Relaxed structures: CuGaO2

In CuGaO2 at 1.5 GPa, every Ga atom was replaced by Al or In. Each began in the structure of CuGaO2, and the atoms and the lattice relaxed at 1.5 GPa within its symmetry.

CuAlO2 (R3m), at 1.5 GPa, relaxed in PBE (Quantum ESPRESSO):
{"group": "R3m", "cell": {"a": 3.113, "c": 16.133}, "sites": [["Al", "3a", 0, 0, 0.0026], ["Cu", "3a", 0, 0, 0.5002], ["O", "3a", 0, 0, 0.1093], ["O", "3a", 0, 0, 0.6379]]}

CuInO2 (R3m), at 1.5 GPa, relaxed in PBE (Quantum ESPRESSO) (doubtful):
{"group": "R3m", "cell": {"a": 3.462, "c": 16.069}, "sites": [["Cu", "3a", 0, 0, 0.5159], ["In", "3a", 0, 0, 0.9955], ["O", "3a", 0, 0, 0.3743], ["O", "3a", 0, 0, 0.8644]]}
